CuZnAsBr (R3m)

The starting structure is that of ZnS (F-43m), with half of the Zn replaced by Cu and S replaced by equal parts of As and Br in one ordered arrangement.

We optimised the atoms and lattice with plane-wave PBE+D3(BJ), keeping the symmetry.

Computing times, on virtual CPUs of a shared Intel Xeon (Granite Rapids) server
Method | k-points | One run
PBE+D3(BJ) | 10×10×10 | 73 s on 1 CPU
r2SCAN | 10×10×10 | 1.8 min on 1 CPU
One run is the wall time to compute the 4-atom cell from scratch, at fixed geometry with those k-points, plus any analysis of its bands, orbitals and charges, which differs between methods.

The density of states is a broadened average over interpolated bands, and can be 20% or more from the value at the Fermi level itself. The formation energy's elemental references include the Br2 molecule. The Fermi velocity is from interpolated bands, which at times puts it 10 to 20% too low. The k-mesh alone can make changes of about 3% in the density of states, so its trend here is hardly resolved.

Property | PBE+D3(BJ)
Formation energy (eV/atom) | −0.159
Volume per atom (Å³) | 22.51
Density of states at E_F (states/eV per atom) | 0.25
Highest phonon at Γ (cm⁻¹) | 263
Mean Fermi velocity (10⁵ m/s) | 6.8

It has no band gap in PBE+D3(BJ), and the states at the Fermi level are mainly As p and Cu d.

At 0 K, PBE+D3(BJ) finds no imaginary vibration at the zone centre.

data_CuZnAsBr
_symmetry_space_group_name_H-M 'R3m'
_symmetry_Int_Tables_number 160
_cell_length_a 3.856
_cell_length_b 3.856
_cell_length_c 20.978
_cell_angle_alpha 90
_cell_angle_beta 90
_cell_angle_gamma 120
loop_
_atom_site_label
_atom_site_fract_x
_atom_site_fract_y
_atom_site_fract_z
Cu1 0 0 0.4481
Zn1 0 0 0.0285
As1 0 0 0.1443
Br1 0 0 0.6291